Relaxed structures: LaYBi

Films of LaYBi with (100) faces were cut to different thicknesses. Each has the bulk's composition, and bare surfaces. Indices refer to the conventional cell of the ordered crystal (P4/nmm). The in-plane lattice was held at the bulk's, and all atoms relaxed.

The (100) surface of LaYBi (P4/nmm), 4.6 Å film, relaxed in r2SCAN:
6
Lattice="4.677 0 0 0 8.9908 0 0 0 15.303" pbc="T T F"
Y 0 8.897 6.407
La 2.339 3.134 6.488
Bi 2.339 6.592 6.704
Bi 0 2.398 8.599
La 0 5.857 8.815
Y 2.339 0.094 8.896

The (100) surface of LaYBi (P4/nmm), 4.6 Å film, relaxed in PBEsol:
6
Lattice="4.606 0 0 0 8.8845 0 0 0 15.303" pbc="T T F"
Y 0 8.849 6.403
La 2.303 3.172 6.62
Bi 2.303 6.626 6.639
Bi 0 2.258 8.664
La 0 5.712 8.683
Y 2.303 0.035 8.9

The (100) surface of LaYBi (P4/nmm), 6.9 Å film, relaxed in r2SCAN:
9
Lattice="4.677 0 0 0 8.9908 0 0 0 17.6059" pbc="T T F"
Y 0 8.852 6.284
Bi 2.339 6.67 6.458
La 2.339 3.252 6.618
Bi 0 2.325 8.803
La 0 5.851 8.803
Y 2.339 8.975 8.803
La 2.339 3.252 10.988
Bi 2.339 6.67 11.148
Y 0 8.852 11.322

The (100) surface of LaYBi (P4/nmm), 6.9 Å film, relaxed in PBEsol:
9
Lattice="4.606 0 0 0 8.8845 0 0 0 17.6059" pbc="T T F"
Y 0 8.76 6.326
Bi 2.303 6.593 6.481
La 2.303 3.228 6.679
Bi 0 2.264 8.803
La 0 5.762 8.803
Y 2.303 8.865 8.803
La 2.303 3.228 10.927
Bi 2.303 6.593 11.125
Y 0 8.76 11.28

The (100) surface of LaYBi (P4/nmm), 9.2 Å film, relaxed in r2SCAN:
12
Lattice="4.677 0 0 0 8.9908 0 0 0 19.9089" pbc="T T F"
Y 0 8.841 6.296
La 2.339 3.194 6.523
Bi 2.339 6.616 6.492
Bi 0 2.355 8.697
Y 2.339 8.972 8.74
La 0 5.848 8.82
La 2.339 3.143 11.089
Y 0 0.019 11.169
Bi 2.339 6.636 11.212
Bi 0 2.375 13.417
La 0 5.797 13.385
Y 2.339 0.149 13.613

The (100) surface of LaYBi (P4/nmm), 9.2 Å film, relaxed in PBEsol:
12
Lattice="4.606 0 0 0 8.8845 0 0 0 19.9089" pbc="T T F"
Y 0 8.771 6.384
Bi 2.303 6.572 6.533
La 2.303 3.21 6.607
Bi 0 2.34 8.729
Y 2.303 0.01 8.781
La 0 5.779 8.832
La 2.303 3.106 11.077
Y 0 8.875 11.128
Bi 2.303 6.544 11.18
La 0 5.674 13.302
Bi 0 2.312 13.376
Y 2.303 0.114 13.525

The (100) surface of LaYBi (P4/nmm), 11.5 Å film, relaxed in r2SCAN:
15
Lattice="4.677 0 0 0 8.9908 0 0 0 22.2119" pbc="T T F"
Y 0 8.865 6.294
La 2.339 3.192 6.482
Bi 2.339 6.639 6.464
Y 2.339 0.018 8.744
Bi 0 2.388 8.703
La 0 5.846 8.779
Y 0 0.037 11.106
La 2.339 3.134 11.106
Bi 2.339 6.624 11.106
La 0 5.846 13.433
Y 2.339 0.018 13.468
Bi 0 2.388 13.508
La 2.339 3.192 15.73
Bi 2.339 6.639 15.748
Y 0 8.865 15.918

The (100) surface of LaYBi (P4/nmm), 11.5 Å film, relaxed in PBEsol:
15
Lattice="4.606 0 0 0 8.8845 0 0 0 22.2119" pbc="T T F"
Y 0 8.781 6.394
Bi 2.303 6.585 6.511
La 2.303 3.204 6.602
Y 2.303 0.009 8.805
Bi 0 2.341 8.756
La 0 5.756 8.798
La 2.303 3.085 11.106
Bi 2.303 6.505 11.106
Y 0 8.879 11.106
Y 2.303 0.009 13.407
La 0 5.756 13.414
Bi 0 2.341 13.456
La 2.303 3.204 15.61
Bi 2.303 6.585 15.701
Y 0 8.781 15.818
